Relaxed structures from a DFT study of interstitial As in InP (F-43m)

They can include metastable forms and reference structures, such as a clean host or a free molecule. Learned potentials proposed many of the starting structures, and made any amorphous part.

A periodic cell (AsIn27P27, charge -3), relaxed in r2SCAN+rVV10:
55
Lattice="-8.8286 0 8.8286 0 8.8286 8.8286 -8.8286 8.8286 0" pbc="T T T"
In -5.902 8.798 2.913
In -8.843 11.742 2.986
P -10.321 10.182 4.324
P -4.369 4.388 4.373
P -7.361 7.275 4.36
In -8.832 8.782 5.837
In -11.674 11.733 5.795
In -5.856 5.865 5.856
In -2.913 8.794 5.899
In -5.879 11.757 5.886
In -6.357 0.651 6.37
P -7.337 4.401 7.336
P -10.31 7.282 7.309
P -7.327 10.201 7.337
P -10.246 13.152 7.273
P -4.358 7.274 7.362
P -13.104 10.427 7.377
In -8.275 0.606 8.286
P -8.469 15.831 8.454
In -8.818 5.867 8.814
In -11.771 8.791 8.764
In -5.831 8.779 8.839
In -8.788 11.729 8.795
In -2.974 11.731 8.845
In -11.685 14.593 8.822
In -14.642 11.826 8.862
P -10.08 16.069 10.079
P -13.259 7.341 10.25
P -10.293 4.384 10.296
P -7.308 7.276 10.31
P -10.262 10.22 10.265
P -4.313 10.176 10.329
P -7.264 13.148 10.258
P -13.175 13.223 10.332
P -16.122 10.405 10.378
In -11.754 5.902 11.738
In -11.752 11.667 11.749
In -5.789 11.723 11.683
In -8.823 14.592 11.685
In -11.687 17.307 11.704
In -8.767 8.787 11.767
In -14.673 14.616 11.831
P -7.372 10.412 13.11
P -10.26 7.337 13.246
P -13.242 10.235 13.245
P -10.332 13.219 13.175
P -16.239 13.18 13.264
P -13.315 16.122 13.316
In -8.86 11.819 14.635
In -11.828 14.614 14.673
In -17.558 14.847 14.835
As -15.055 15.803 15.04
P -10.369 10.392 16.123
P -13.249 13.172 16.247
In -14.847 14.84 17.545

A periodic cell (AsIn27P27, charge -1), relaxed in r2SCAN+rVV10:
55
Lattice="-8.8286 0 8.8286 0 8.8286 8.8286 -8.8286 8.8286 0" pbc="T T T"
In -5.848 5.869 0.041
In -8.817 11.708 2.919
P -10.304 10.214 4.339
P -4.383 4.379 4.389
P -7.337 7.332 4.361
In -5.836 0.322 5.837
In -8.839 3.061 5.829
In -5.84 5.902 5.841
In -8.82 8.806 5.843
In -11.733 11.706 5.816
In -0.051 5.877 5.863
P -7.335 4.458 7.332
P -10.306 7.338 7.327
P -4.36 7.334 7.34
P -7.33 10.237 7.332
P -10.313 13.123 7.293
P -13.187 10.392 7.402
P -8.247 15.632 8.252
In -8.798 0.247 8.792
In -5.833 3.064 8.836
In -8.828 5.907 8.826
In -11.76 8.818 8.8
In -5.842 8.809 8.822
In -8.791 11.745 8.792
In -2.908 11.707 8.828
In -11.693 14.67 8.781
P -10.206 16.141 10.209
P -10.269 4.376 10.279
P -13.207 7.346 10.292
P -7.328 7.339 10.307
P -4.332 10.211 10.311
P -10.28 10.283 10.277
P -16.093 10.36 10.278
P -7.281 13.119 10.31
P -13.197 13.296 10.326
In -11.742 5.848 11.745
In -14.691 8.821 11.743
In -5.809 11.706 11.737
In -11.752 11.757 11.746
In -8.773 14.666 11.686
In -11.716 17.459 11.725
In -8.803 8.822 11.756
In -14.732 14.691 11.835
P -10.29 7.35 13.21
P -13.228 10.292 13.224
P -7.401 10.391 13.188
P -16.232 13.149 13.214
P -10.322 13.293 13.187
P -13.25 16.182 13.253
In -11.748 8.824 14.687
In -14.705 11.765 14.709
In -11.828 14.686 14.724
As -15.231 15.645 15.234
P -10.281 10.36 16.092
P -13.194 13.138 16.233

A periodic cell (AsIn27P27, charge +1), relaxed in r2SCAN+rVV10:
55
Lattice="-8.8286 0 8.8286 0 8.8286 8.8286 -8.8286 8.8286 0" pbc="T T T"
In -5.868 5.857 0.032
In -5.869 2.933 2.961
In -8.796 5.856 2.969
In -2.89 5.866 2.996
In -5.781 8.759 3.052
In -8.929 11.69 3.257
P -4.394 4.394 4.438
P -7.326 7.301 4.466
P -10.42 10.147 4.474
In -8.799 8.808 5.889
In -2.909 8.791 5.915
In -11.771 11.745 5.906
In -5.857 11.733 5.936
In -8.82 14.696 5.943
In -5.829 5.861 5.952
P -10.408 7.371 7.243
P -13.19 10.138 7.25
P -4.372 7.338 7.406
P -7.353 10.264 7.372
P -10.288 13.189 7.37
P -7.386 4.306 7.456
In -8.875 6.199 8.776
In -5.835 8.855 8.834
In -14.403 11.662 8.763
In -8.811 11.745 8.847
In -2.93 11.733 8.83
In -11.715 14.689 8.842
In -8.863 17.581 8.8
In -11.76 8.8 8.858
P -8.105 3.69 9.542
P -10.202 4.322 10.268
P -13.201 7.306 10.33
P -7.333 7.424 10.315
As -16.192 10.266 10.309
P -10.284 10.262 10.304
P -4.391 10.296 10.327
P -13.15 13.187 10.301
P -7.342 13.211 10.318
P -10.276 16.134 10.33
In -6.043 5.679 11.616
In -11.85 17.537 11.746
In -8.816 8.851 11.814
In -11.715 11.734 11.807
P -13.36 16.025 13.125
P -10.252 7.339 13.277
P -13.189 10.288 13.298
P -7.327 10.29 13.264
P -16.195 13.19 13.335
P -10.265 13.215 13.266
In -11.85 14.65 14.637
In -14.739 17.533 14.636
In -8.827 11.722 14.727
P -10.288 10.266 16.202
P -13.227 13.216 16.217
P -16.162 16.14 16.213

A periodic cell (AsIn27P27, charge +3), relaxed in r2SCAN+rVV10:
55
Lattice="-8.8286 0 8.8286 0 8.8286 8.8286 -8.8286 8.8286 0" pbc="T T T"
As -8.821 8.856 2.933
P -4.404 4.417 4.375
P -7.402 7.399 4.358
P -10.264 10.264 4.393
In -5.817 5.839 5.93
In -11.768 5.885 5.897
In -3.001 3.014 5.956
In -8.827 8.841 6.077
P -7.372 4.421 7.349
P -10.318 7.324 7.391
P -4.397 7.391 7.359
P -13.226 10.265 7.358
P -7.312 10.335 7.392
P -10.249 13.238 7.367
In -11.769 2.964 8.814
In -5.791 3.017 8.755
In -2.983 5.822 8.777
In -14.702 5.888 8.827
In -8.802 5.909 8.847
In -5.89 8.822 8.846
In -11.74 8.836 8.85
In -8.832 11.747 8.858
P -10.32 4.448 10.262
P -13.202 7.325 10.272
P -7.343 7.36 10.308
P -16.195 10.259 10.324
P -10.277 10.279 10.316
P -4.431 10.341 10.26
P -13.217 13.239 10.344
P -7.318 13.213 10.27
P -10.24 16.217 10.356
In -8.817 3.136 11.77
In -11.735 5.911 11.778
In -5.887 5.906 11.768
In -14.51 8.844 11.766
In -8.808 8.822 11.778
In -3.124 8.848 11.78
In -11.731 11.748 11.766
In -5.892 11.758 11.777
In -8.822 14.518 11.779
P -10.276 7.358 13.242
P -7.346 10.292 13.235
P -13.2 10.337 13.284
P -10.32 13.21 13.285
P -16.135 13.271 13.279
P -13.257 16.155 13.277
In -8.82 5.902 14.7
In -11.736 8.819 14.695
In -5.89 8.839 14.696
In -14.692 11.788 14.732
In -8.797 11.755 14.696
P -10.321 10.339 16.152
P -13.235 13.256 16.191
P -16.141 16.155 16.156
In -8.813 8.838 17.462

A periodic cell (AsIn27P27, charge -2, atomic moments summing to 0.5 μB), relaxed in r2SCAN+rVV10:
55
Lattice="-8.8286 0 8.8286 0 8.8286 8.8286 -8.8286 8.8286 0" pbc="T T T"
In -8.832 11.723 2.943
P -10.312 10.189 4.312
P -4.374 4.384 4.376
P -7.354 7.297 4.355
In -5.849 5.884 5.845
In -8.827 8.797 5.833
In -11.697 11.713 5.783
In -5.875 11.752 5.884
In -8.802 14.77 5.982
In -6.237 0.548 6.24
P -7.331 4.422 7.331
P -10.307 7.308 7.313
P -7.325 10.209 7.335
P -10.288 13.119 7.296
P -4.356 7.293 7.355
P -13.135 10.432 7.407
In -8.315 0.515 8.322
P -8.444 15.76 8.437
In -8.816 5.888 8.813
In -11.772 8.79 8.784
In -5.827 8.794 8.834
In -8.793 11.714 8.797
In -2.935 11.717 8.839
In -11.692 14.623 8.819
In -14.616 11.903 8.87
P -10.075 16.09 10.075
P -10.275 4.383 10.281
P -13.245 7.325 10.26
P -7.312 7.304 10.309
P -10.276 10.232 10.277
P -4.303 10.183 10.323
P -16.076 10.405 10.319
P -7.285 13.118 10.289
P -13.171 13.278 10.367
In -11.746 5.871 11.735
In -14.711 8.797 11.734
In -5.781 11.707 11.7
In -8.815 14.62 11.689
In -11.692 17.317 11.71
In -8.788 8.786 11.771
In -11.757 11.687 11.754
In -14.705 14.661 11.852
P -7.409 10.426 13.136
P -10.269 7.322 13.24
P -13.237 10.244 13.24
P -16.241 13.157 13.248
P -10.362 13.274 13.167
P -13.347 16.179 13.348
In -8.873 11.897 14.618
In -11.736 8.796 14.712
In -11.845 14.661 14.698
As -15.122 15.705 15.107
P -10.317 10.396 16.083
P -13.229 13.154 16.245
In -14.81 14.768 17.613

A periodic cell (AsIn27P27, atomic moments summing to 0.5 μB), relaxed in r2SCAN+rVV10:
55
Lattice="-8.8286 0 8.8286 0 8.8286 8.8286 -8.8286 8.8286 0" pbc="T T T"
In -5.781 5.754 0.118
In -8.83 11.717 2.901
P -4.389 4.395 4.393
P -7.337 7.345 4.375
P -10.299 10.243 4.357
In -5.754 0.288 5.777
In -8.823 3.029 5.845
In -0.119 5.747 5.786
In -11.756 11.718 5.823
In -5.852 5.901 5.85
In -8.817 8.82 5.85
P -7.335 4.446 7.334
P -10.293 7.344 7.328
P -4.376 7.345 7.339
P -7.333 10.261 7.332
P -10.341 13.129 7.325
P -13.187 10.368 7.403
P -8.138 15.629 8.137
In -5.844 3.039 8.825
In -8.82 5.901 8.815
In -11.744 8.816 8.803
In -5.853 8.82 8.815
In -8.799 11.742 8.799
In -2.901 11.721 8.828
In -11.721 14.7 8.795
In -8.841 0.204 8.851
P -10.248 16.166 10.247
P -10.274 4.395 10.276
P -7.331 7.344 10.291
P -13.213 7.357 10.294
P -4.358 10.245 10.296
P -16.103 10.346 10.28
P -10.279 10.281 10.288
P -7.321 13.129 10.34
P -13.199 13.278 10.311
In -11.746 5.862 11.748
In -11.75 11.763 11.749
In -8.796 14.699 11.718
In -11.724 17.542 11.722
In -14.696 8.831 11.758
In -8.799 8.815 11.75
In -5.821 11.717 11.758
In -14.711 14.708 11.787
P -10.289 7.354 13.218
P -13.222 10.298 13.227
P -7.39 10.357 13.2
P -16.204 13.157 13.18
P -10.304 13.273 13.199
P -13.213 16.191 13.207
In -11.755 8.829 14.697
In -14.708 11.767 14.704
In -11.787 14.708 14.699
As -15.285 15.635 15.29
P -10.276 10.34 16.111
P -13.177 13.159 16.198

A periodic cell (AsIn27P27, charge +2, atomic moments summing to 0.5 μB), relaxed in r2SCAN+rVV10:
55
Lattice="-8.8286 0 8.8286 0 8.8286 8.8286 -8.8286 8.8286 0" pbc="T T T"
In -5.842 5.857 0.027
As -9.082 9.144 2.683
In -5.886 2.943 2.961
P -4.403 4.413 4.406
P -7.341 7.356 4.417
P -10.304 10.295 4.44
In -8.79 2.944 5.871
In -11.732 5.858 5.92
In -5.871 5.88 5.883
In -14.705 8.833 5.883
In -5.84 11.747 5.922
In -3.01 3.026 5.978
In -8.796 8.809 5.977
P -7.346 4.414 7.355
P -10.293 7.343 7.379
P -4.402 7.359 7.353
P -13.212 10.262 7.376
P -7.331 10.304 7.378
P -10.248 13.23 7.381
In -11.747 2.926 8.835
In -5.78 3.024 8.755
In -2.986 5.828 8.774
In -8.795 5.903 8.826
In -5.886 8.806 8.825
In -11.729 8.822 8.861
In -8.804 11.748 8.86
P -10.321 4.456 10.264
P -13.212 7.343 10.295
P -7.333 7.344 10.312
P -16.15 10.297 10.287
P -10.269 10.284 10.321
P -4.443 10.323 10.27
P -13.206 13.232 10.342
P -7.33 13.224 10.299
P -10.277 16.176 10.316
In -8.806 3.197 11.784
In -11.76 5.904 11.788
In -14.612 8.812 11.792
In -8.801 8.817 11.78
In -3.164 8.824 11.792
In -11.729 11.748 11.787
In -8.79 14.63 11.8
In -14.701 14.721 11.774
P -10.271 7.345 13.248
P -7.336 10.284 13.248
P -13.211 10.304 13.26
P -10.287 13.224 13.261
P -16.109 13.264 13.311
P -13.251 16.126 13.308
In -11.757 8.806 14.696
In -17.646 14.722 14.716
P -10.311 10.321 16.14
P -13.211 13.225 16.206
P -16.111 16.127 16.166
In -8.797 8.822 17.429

A periodic cell (AsIn27P27, charge +3), relaxed in r2SCAN+rVV10:
55
Lattice="-8.8286 0 8.8286 0 8.8286 8.8286 -8.8286 8.8286 0" pbc="T T T"
In -2.917 0.023 2.911
In -5.849 2.953 2.899
P -4.332 4.403 4.321
P -10.281 10.354 4.33
P -7.208 7.46 4.489
In -2.918 2.947 5.836
In -8.756 2.957 5.819
In -5.85 5.673 5.821
In -11.751 5.929 5.826
P -5.834 8.839 5.841
In -8.991 8.858 5.845
P -4.51 7.496 7.161
P -7.232 10.211 7.222
P -7.344 4.404 7.348
P -10.297 7.347 7.338
P -13.209 10.311 7.289
P -10.258 13.267 7.259
In -5.833 2.935 8.756
In -11.723 2.997 8.777
In -8.793 5.919 8.783
In -11.76 8.861 8.757
In -8.824 11.837 8.808
In -11.668 14.683 8.817
In -5.857 8.877 8.987
P -10.262 4.454 10.24
P -13.189 7.341 10.199
P -10.243 10.291 10.223
P -16.201 10.357 10.202
P -13.242 13.283 10.224
P -7.275 13.262 10.237
P -10.256 16.249 10.241
P -7.338 7.349 10.28
P -4.328 10.361 10.274
In -14.726 8.819 11.485
In -11.602 11.913 11.592
In -8.808 2.988 11.701
In -11.731 5.918 11.697
In -5.838 5.931 11.743
In -8.765 8.869 11.729
In -8.822 14.685 11.659
P -10.229 7.354 13.14
P -16.193 13.304 13.148
As -13.255 10.266 13.206
P -7.304 10.319 13.19
P -10.235 13.283 13.223
P -13.201 16.212 13.193
In -8.783 5.942 14.648
In -11.503 8.872 14.645
In -5.848 8.848 14.652
In -14.717 12.002 14.672
P -13.178 13.29 16.149
P -16.148 16.212 16.114
P -10.228 10.374 16.159
In -8.78 8.853 17.561
In -14.681 14.752 17.561

A periodic cell (AsIn27P27, charge +2, atomic moments summing to 0.5 μB), relaxed in r2SCAN+rVV10:
55
Lattice="-8.8286 0 8.8286 0 8.8286 8.8286 -8.8286 8.8286 0" pbc="T T T"
In -2.922 0.038 2.896
In -5.612 2.915 2.893
In -8.859 6.185 2.888
P -10.287 10.325 4.35
P -4.356 4.457 4.387
P -7.313 7.429 4.39
In -2.902 2.966 5.836
In -5.904 5.879 5.809
In -8.83 8.876 5.831
In -5.835 0.04 5.865
In -11.805 5.975 5.883
In -8.859 2.951 6.113
P -10.273 7.384 7.306
P -4.441 7.355 7.273
P -7.341 10.317 7.281
P -13.22 10.354 7.31
P -10.29 13.288 7.287
P -7.322 4.46 7.363
In -14.589 6.043 8.65
In -2.971 5.895 8.732
In -5.914 8.82 8.737
In -8.888 11.734 8.679
In -8.808 0.047 8.784
In -5.856 2.966 8.809
In -8.837 5.921 8.801
In -11.764 8.846 8.761
P -10.299 4.428 10.243
P -7.345 7.374 10.247
P -4.376 10.244 10.18
P -16.18 10.329 10.247
P -10.314 10.31 10.233
As -7.333 13.238 10.239
P -10.359 16.244 10.175
P -13.218 7.398 10.258
P -13.233 13.288 10.253
In -8.823 2.974 11.712
In -11.748 5.916 11.697
In -5.889 5.911 11.717
In -8.865 8.797 11.676
In -14.697 8.883 11.703
In -11.826 11.764 11.684
P -8.475 12.194 12.096
P -7.424 10.384 13.143
P -10.304 7.375 13.188
P -13.247 10.327 13.198
P -10.245 13.198 13.174
P -16.185 13.271 13.174
P -13.244 16.222 13.169
In -8.823 5.908 14.629
In -11.808 8.82 14.629
In -14.735 11.802 14.633
P -13.232 13.244 16.103
P -16.207 16.238 16.095
P -10.376 10.253 16.172
In -11.772 11.809 17.616

A periodic cell (AsIn27P27, charge +1), relaxed in r2SCAN+rVV10:
55
Lattice="-8.8286 0 8.8286 0 8.8286 8.8286 -8.8286 8.8286 0" pbc="T T T"
In -0.062 0.051 0.017
In -2.932 0.05 2.888
In -5.869 2.976 2.936
In -2.991 5.878 2.93
In -5.898 8.827 2.95
In -8.816 5.89 2.957
P -4.403 4.397 4.442
P -7.348 7.348 4.428
P -10.295 10.301 4.407
In -8.842 2.976 5.908
In -5.882 5.88 5.895
In -8.827 8.828 5.878
In -2.986 8.836 5.909
In -11.759 11.764 5.886
In -5.875 11.757 5.9
In -5.781 0.304 6.001
In -0.318 5.793 6.005
P -10.301 7.36 7.341
P -7.355 10.283 7.349
P -7.335 4.398 7.373
P -4.397 7.319 7.377
P -13.09 10.335 7.517
P -10.327 13.083 7.517
In -8.846 5.877 8.787
In -5.866 8.835 8.79
In -14.721 11.765 8.848
In -5.887 14.708 8.833
In -11.752 14.709 8.85
In -11.651 8.788 8.951
In -8.77 11.649 8.953
P -7.317 7.313 10.219
P -10.334 4.441 10.272
P -13.263 7.361 10.302
P -16.198 10.301 10.311
P -4.434 10.318 10.275
P -13.084 13.082 10.276
P -7.353 13.249 10.314
P -10.29 16.187 10.315
P -10.124 10.128 10.481
In -5.764 5.793 11.459
In -8.882 2.967 11.725
In -11.648 11.649 11.835
In -8.599 8.595 12.001
P -13.255 10.283 13.248
P -13.243 16.165 13.24
P -10.385 7.319 13.282
P -7.323 10.371 13.283
P -16.166 13.239 13.268
P -10.287 13.251 13.251
As -15.459 15.441 13.973
In -11.77 14.708 14.717
P -10.33 10.318 16.172
P -13.26 13.256 16.172
P -16.197 16.163 16.192
In -11.8 11.793 17.634

A periodic cell (AsIn27P27, charge +1), relaxed in r2SCAN+rVV10:
55
Lattice="-8.8286 0 8.8286 0 8.8286 8.8286 -8.8286 8.8286 0" pbc="T T T"
In -5.97 5.941 0.028
In -2.942 0.025 2.941
In -0.063 2.93 2.932
In -8.824 5.933 2.898
In -5.961 8.842 2.905
In -5.886 2.946 2.968
In -2.97 5.884 2.957
P -4.417 4.404 4.438
P -7.365 7.352 4.423
P -10.306 10.281 4.445
In -5.916 0.031 5.913
In -5.894 5.878 5.892
In -0.058 5.896 5.912
In -8.833 8.822 5.894
In -2.952 8.804 5.909
In -11.778 11.764 5.902
In -11.71 6.18 5.979
In -6.215 11.709 5.985
P -7.37 4.41 7.354
P -4.426 7.335 7.364
P -13.237 10.282 7.376
P -10.299 13.208 7.382
P -10.185 7.386 7.5
P -7.399 10.162 7.502
In -5.917 2.927 8.798
In -2.941 5.886 8.805
In -0.054 8.851 8.81
In -8.746 5.843 8.935
In -5.848 8.729 8.938
In -11.793 8.822 8.853
In -8.828 11.766 8.854
In -2.963 11.763 8.853
P -13.235 13.207 10.234
P -10.335 4.418 10.31
P -13.269 7.358 10.318
P -10.178 10.159 10.283
P -16.235 10.319 10.279
P -4.428 10.301 10.325
P -7.361 13.239 10.322
P -10.331 16.196 10.287
P -7.237 7.223 10.444
In -11.69 11.694 11.486
In -8.743 8.727 11.836
In -14.559 14.535 11.946
P -10.3 13.219 13.246
P -10.328 7.342 13.254
P -13.243 10.277 13.275
P -7.36 10.305 13.256
P -16.287 13.222 13.266
P -13.246 16.251 13.269
As -12.499 12.464 14.026
In -8.835 11.762 14.726
P -10.339 10.313 16.178
P -13.275 13.218 16.217
P -16.234 16.205 16.18

A periodic cell (AsIn27P27, charge +3), relaxed in r2SCAN+rVV10:
55
Lattice="-8.8286 0 8.8286 0 8.8286 8.8286 -8.8286 8.8286 0" pbc="T T T"
In -2.908 0.057 2.892
In -5.66 2.973 2.901
In -8.837 6.12 2.908
P -4.371 4.48 4.404
P -7.318 7.42 4.397
P -10.281 10.335 4.359
In -2.906 2.978 5.809
In -5.862 5.944 5.842
In -8.817 8.883 5.814
In -11.804 5.966 5.883
In -14.631 8.799 5.894
In -8.834 2.997 6.058
P -7.306 4.486 7.337
P -10.252 7.391 7.306
P -4.404 7.405 7.305
P -7.32 10.298 7.273
P -13.224 10.377 7.306
P -10.325 13.31 7.273
In -8.833 11.796 8.568
In -14.585 6.028 8.667
In -11.796 8.814 8.73
In -8.81 0.055 8.802
In -11.747 2.989 8.802
In -5.894 2.973 8.798
In -8.828 5.904 8.793
In -2.939 5.945 8.759
In -5.866 8.87 8.767
P -7.307 7.355 10.211
P -4.369 10.297 10.223
P -13.259 13.316 10.209
P -10.323 16.25 10.218
P -10.279 4.439 10.256
P -13.207 7.406 10.286
P -16.176 10.337 10.255
As -7.369 13.236 10.275
P -10.177 10.424 10.384
In -8.818 2.974 11.72
In -11.743 5.896 11.711
In -5.893 5.902 11.727
In -8.823 8.623 11.714
In -14.726 8.879 11.715
In -11.983 11.819 11.731
P -8.846 11.782 11.75
P -7.493 10.439 13.062
P -10.206 13.16 13.109
P -10.325 7.351 13.231
P -13.271 10.299 13.227
P -16.178 13.266 13.182
P -13.229 16.219 13.152
In -8.805 5.895 14.642
In -14.728 11.815 14.65
In -11.767 8.868 14.67
P -13.214 13.244 16.12
P -16.211 16.234 16.116
P -10.322 10.299 16.175

A periodic cell (AsIn27P27, atomic moments summing to 0.5 μB), relaxed in r2SCAN+rVV10:
55
Lattice="-8.8286 0 8.8286 0 8.8286 8.8286 -8.8286 8.8286 0" pbc="T T T"
In -8.637 6.201 2.764
In -2.924 0.11 2.858
P -4.391 4.444 4.347
P -7.298 7.449 4.43
P -10.272 10.361 4.353
In -2.928 2.994 5.83
In -5.859 5.893 5.827
In -11.735 6.124 5.81
In -8.779 8.953 5.844
In -8.778 2.827 5.978
P -7.347 4.431 7.302
P -4.399 7.348 7.324
P -10.217 7.438 7.301
P -13.212 10.319 7.288
P -7.314 10.368 7.329
P -10.273 13.272 7.296
In -5.863 2.952 8.756
In -8.804 5.92 8.773
In -2.909 5.889 8.785
In -11.735 8.854 8.76
In -5.859 8.858 8.768
In -8.836 11.81 8.797
As -7.197 13.347 10.104
P -10.277 4.43 10.214
P -13.204 7.361 10.185
P -7.338 7.394 10.244
P -16.163 10.306 10.229
P -10.312 10.302 10.239
P -4.405 10.359 10.22
P -13.234 13.254 10.248
P -10.323 16.254 10.232
In -8.796 2.982 11.691
In -11.754 5.91 11.682
In -5.869 5.917 11.708
In -14.713 8.785 11.651
In -8.822 8.865 11.721
In -11.929 11.642 11.687
In -5.88 11.803 11.729
P -9.284 12.773 12.191
P -13.228 16.268 13.122
P -10.277 7.355 13.172
P -13.313 10.175 13.187
P -7.325 10.299 13.205
P -16.148 13.257 13.176
P -10.842 12.832 13.724
In -8.791 5.91 14.647
In -5.855 8.858 14.639
In -14.673 11.78 14.63
In -11.756 8.806 14.655
P -13.094 13.233 15.988
P -16.12 16.191 16.097
P -10.28 10.184 16.201
In -14.512 14.714 17.402
In -11.732 11.782 17.563
In -17.59 17.612 17.61

A periodic cell (AsIn64P64, charge +1), relaxed in r2SCAN+rVV10:
129
Lattice="-11.7714 0 11.7714 0 11.7714 11.7714 -11.7714 11.7714 0" pbc="T T T"
In -5.875 8.802 2.952
In -8.741 11.722 3.03
In -11.867 14.656 3.229
P -4.409 4.41 4.398
P -7.362 7.338 4.409
P -10.299 10.281 4.429
P -13.362 13.13 4.487
In -2.99 2.939 5.915
In -5.891 5.878 5.883
In -8.819 8.801 5.898
In -2.952 8.82 5.885
In -11.766 11.743 5.91
In -5.871 11.757 5.9
In -8.815 14.706 5.926
In -11.785 17.676 5.928
P -13.269 10.292 7.338
P -16.203 13.209 7.343
P -7.375 4.409 7.364
P -10.303 7.333 7.373
P -4.418 7.343 7.353
P -7.359 10.289 7.355
P -10.311 13.233 7.361
P -13.259 16.17 7.355
In -5.86 2.938 8.786
In -2.948 5.878 8.826
In -5.886 8.82 8.82
In -0.012 8.81 8.816
In -11.769 8.861 8.78
In -2.957 11.749 8.814
In -14.719 11.768 8.823
In -8.829 11.768 8.821
In -11.779 14.713 8.83
In -5.896 14.703 8.817
In -8.832 17.654 8.837
In -8.813 5.894 8.86
P -13.361 7.434 10.181
P -19.057 13.127 10.184
P -10.369 4.335 10.335
P -7.346 7.363 10.319
P -16.204 10.29 10.271
P -10.313 10.302 10.282
P -4.42 10.285 10.294
P -13.252 13.236 10.29
P -7.363 13.237 10.292
P -16.189 16.168 10.286
P -10.306 16.18 10.298
P -13.249 19.116 10.294
In -11.837 6.223 11.707
In -0.062 11.701 11.711
In -20.31 14.647 11.69
In -2.986 14.676 11.735
In -2.955 8.809 11.761
In -14.762 8.86 11.772
In -8.801 8.882 11.752
In -17.631 11.739 11.777
In -11.779 11.774 11.762
In -5.892 11.764 11.754
In -14.712 14.712 11.764
In -8.834 14.709 11.764
In -17.613 17.675 11.76
In -11.775 17.654 11.768
In -5.894 17.653 11.769
In -8.833 20.591 11.774
P -11.106 3.692 12.428
P -13.208 4.342 13.173
P -16.173 7.335 13.239
P -10.294 7.451 13.246
P -19.115 10.28 13.243
P -13.258 10.301 13.227
P -7.352 10.312 13.246
As -22.093 13.213 13.226
P -16.182 13.231 13.232
P -10.309 13.238 13.233
P -4.435 13.232 13.234
P -19.056 16.179 13.232
P -13.244 16.179 13.237
P -7.361 16.177 13.236
P -10.302 19.121 13.241
P -13.26 22.037 13.239
P -16.178 19.124 13.251
In -8.955 5.759 14.589
In -14.688 5.896 14.728
In -5.94 8.775 14.706
In -11.789 8.879 14.739
In -3.008 11.709 14.675
In -14.72 11.766 14.713
In -8.836 11.778 14.706
In -17.614 14.704 14.73
In -11.777 14.708 14.708
In -5.895 14.71 14.708
In -8.835 17.645 14.707
In -14.704 17.653 14.712
In -11.768 20.591 14.711
P -19.219 19.042 16.094
P -13.225 7.363 16.194
P -16.187 10.289 16.182
P -10.294 10.31 16.188
P -13.248 13.235 16.178
P -7.361 13.243 16.181
P -19.096 13.26 16.218
P -16.177 16.193 16.189
P -10.306 16.177 16.18
P -13.236 19.126 16.186
P -16.233 22.024 16.168
P -22.086 16.178 16.256
In -8.836 8.774 17.603
In -5.906 11.749 17.637
In -11.787 11.761 17.649
In -14.723 14.701 17.646
In -8.834 14.709 17.647
In -17.709 17.66 17.604
In -11.772 17.651 17.649
In -14.733 20.586 17.638
P -13.249 10.286 19.122
P -16.184 13.236 19.13
P -10.308 13.23 19.105
P -19.126 16.194 19.134
P -13.251 16.175 19.106
P -22.066 19.124 19.136
P -16.227 19.115 19.085
P -19.146 22.023 19.082
In -8.868 11.707 20.535
In -14.777 17.614 20.535
In -11.808 14.672 20.555
In -17.676 20.585 20.58
P -13.266 13.222 22.048
P -16.208 16.177 22.062
P -19.129 19.127 22.076
P -22.077 22.037 22.055
